Relaxed structures: YbScRh2Te2

Biaxial strain was applied to YbScRh2Te2 in the (001) plane. Positive strain is tensile. The atoms and the rest of the lattice relaxed, so that the only stress is the imposed one.

YbScRh2Te2 (P-4m2), relaxed in r2SCAN-L (VASP):
{"group": "P-4m2", "cell": {"a": 4.515, "c": 6.427}, "sites": [["Rh", "2g", 0, 0.5, 0.2287], ["Sc", "1a", 0, 0, 0], ["Te", "1b", 0.5, 0.5, 0], ["Te", "1d", 0, 0, 0.5], ["Yb", "1c", 0.5, 0.5, 0.5]]}

YbScRh2Te2 (P-4m2), -1% biaxial strain in the (001) plane, relaxed in r2SCAN (VASP):
{"group": "P-4m2", "cell": {"a": 4.452, "c": 6.447}, "sites": [["Rh", "2g", 0, 0.5, 0.2307], ["Sc", "1a", 0, 0, 0], ["Te", "1b", 0.5, 0.5, 0], ["Te", "1d", 0, 0, 0.5], ["Yb", "1c", 0.5, 0.5, 0.5]]}

YbScRh2Te2 (P-4m2), -1% biaxial strain in the (001) plane, relaxed in PBEsol (VASP):
{"group": "P-4m2", "cell": {"a": 4.414, "c": 6.378}, "sites": [["Rh", "2g", 0, 0.5, 0.2338], ["Sc", "1a", 0, 0, 0], ["Te", "1b", 0.5, 0.5, 0], ["Te", "1d", 0, 0, 0.5], ["Yb", "1c", 0.5, 0.5, 0.5]]}

YbScRh2Te2 (P-4m2), -1% biaxial strain in the (001) plane, relaxed in r2SCAN-L (VASP):
{"group": "P-4m2", "cell": {"a": 4.47, "c": 6.484}, "sites": [["Rh", "2g", 0, 0.5, 0.2291], ["Sc", "1a", 0, 0, 0], ["Te", "1b", 0.5, 0.5, 0], ["Te", "1d", 0, 0, 0.5], ["Yb", "1c", 0.5, 0.5, 0.5]]}

YbScRh2Te2 (P-4m2), -0.5% biaxial strain in the (001) plane, relaxed in r2SCAN (VASP):
{"group": "P-4m2", "cell": {"a": 4.474, "c": 6.42}, "sites": [["Rh", "2g", 0, 0.5, 0.2305], ["Sc", "1a", 0, 0, 0], ["Te", "1b", 0.5, 0.5, 0], ["Te", "1d", 0, 0, 0.5], ["Yb", "1c", 0.5, 0.5, 0.5]]}

YbScRh2Te2 (P-4m2), -0.5% biaxial strain in the (001) plane, relaxed in PBEsol (VASP):
{"group": "P-4m2", "cell": {"a": 4.436, "c": 6.35}, "sites": [["Rh", "2g", 0, 0.5, 0.2337], ["Sc", "1a", 0, 0, 0], ["Te", "1b", 0.5, 0.5, 0], ["Te", "1d", 0, 0, 0.5], ["Yb", "1c", 0.5, 0.5, 0.5]]}

YbScRh2Te2 (P-4m2), -0.5% biaxial strain in the (001) plane, relaxed in r2SCAN-L (VASP):
{"group": "P-4m2", "cell": {"a": 4.493, "c": 6.455}, "sites": [["Rh", "2g", 0, 0.5, 0.2289], ["Sc", "1a", 0, 0, 0], ["Te", "1b", 0.5, 0.5, 0], ["Te", "1d", 0, 0, 0.5], ["Yb", "1c", 0.5, 0.5, 0.5]]}

YbScRh2Te2 (P-4m2), +0.5% biaxial strain in the (001) plane, relaxed in r2SCAN (VASP):
{"group": "P-4m2", "cell": {"a": 4.519, "c": 6.367}, "sites": [["Rh", "2g", 0, 0.5, 0.2301], ["Sc", "1a", 0, 0, 0], ["Te", "1b", 0.5, 0.5, 0], ["Te", "1d", 0, 0, 0.5], ["Yb", "1c", 0.5, 0.5, 0.5]]}

YbScRh2Te2 (P-4m2), +0.5% biaxial strain in the (001) plane, relaxed in PBEsol (VASP):
{"group": "P-4m2", "cell": {"a": 4.481, "c": 6.298}, "sites": [["Rh", "2g", 0, 0.5, 0.2332], ["Sc", "1a", 0, 0, 0], ["Te", "1b", 0.5, 0.5, 0], ["Te", "1d", 0, 0, 0.5], ["Yb", "1c", 0.5, 0.5, 0.5]]}

YbScRh2Te2 (P-4m2), +0.5% biaxial strain in the (001) plane, relaxed in r2SCAN-L (VASP):
{"group": "P-4m2", "cell": {"a": 4.538, "c": 6.399}, "sites": [["Rh", "2g", 0, 0.5, 0.2285], ["Sc", "1a", 0, 0, 0], ["Te", "1b", 0.5, 0.5, 0], ["Te", "1d", 0, 0, 0.5], ["Yb", "1c", 0.5, 0.5, 0.5]]}

YbScRh2Te2 (P-4m2), +1% biaxial strain in the (001) plane, relaxed in r2SCAN (VASP):
{"group": "P-4m2", "cell": {"a": 4.542, "c": 6.342}, "sites": [["Rh", "2g", 0, 0.5, 0.2298], ["Sc", "1a", 0, 0, 0], ["Te", "1b", 0.5, 0.5, 0], ["Te", "1d", 0, 0, 0.5], ["Yb", "1c", 0.5, 0.5, 0.5]]}

YbScRh2Te2 (P-4m2), +1% biaxial strain in the (001) plane, relaxed in PBEsol (VASP):
{"group": "P-4m2", "cell": {"a": 4.503, "c": 6.273}, "sites": [["Rh", "2g", 0, 0.5, 0.233], ["Sc", "1a", 0, 0, 0], ["Te", "1b", 0.5, 0.5, 0], ["Te", "1d", 0, 0, 0.5], ["Yb", "1c", 0.5, 0.5, 0.5]]}

YbScRh2Te2 (P-4m2), +1% biaxial strain in the (001) plane, relaxed in r2SCAN-L (VASP):
{"group": "P-4m2", "cell": {"a": 4.56, "c": 6.372}, "sites": [["Rh", "2g", 0, 0.5, 0.2282], ["Sc", "1a", 0, 0, 0], ["Te", "1b", 0.5, 0.5, 0], ["Te", "1d", 0, 0, 0.5], ["Yb", "1c", 0.5, 0.5, 0.5]]}

YbScRh2Te2 (P-4m2), +1% biaxial strain in the (001) plane, other dimensions held, relaxed in r2SCAN (VASP):
{"group": "P-4m2", "cell": {"a": 4.542, "c": 6.393}, "sites": [["Rh", "2g", 0, 0.5, 0.229], ["Sc", "1a", 0, 0, 0], ["Te", "1b", 0.5, 0.5, 0], ["Te", "1d", 0, 0, 0.5], ["Yb", "1c", 0.5, 0.5, 0.5]]}

YbScRh2Te2 (P-4m2), +1% biaxial strain in the (001) plane, other dimensions held, relaxed in PBEsol (VASP):
{"group": "P-4m2", "cell": {"a": 4.503, "c": 6.324}, "sites": [["Rh", "2g", 0, 0.5, 0.2323], ["Sc", "1a", 0, 0, 0], ["Te", "1b", 0.5, 0.5, 0], ["Te", "1d", 0, 0, 0.5], ["Yb", "1c", 0.5, 0.5, 0.5]]}

YbScRh2Te2 (P-4m2), +1% biaxial strain in the (001) plane, other dimensions held, relaxed in r2SCAN-L (VASP):
{"group": "P-4m2", "cell": {"a": 4.56, "c": 6.426}, "sites": [["Rh", "2g", 0, 0.5, 0.2273], ["Sc", "1a", 0, 0, 0], ["Te", "1b", 0.5, 0.5, 0], ["Te", "1d", 0, 0, 0.5], ["Yb", "1c", 0.5, 0.5, 0.5]]}
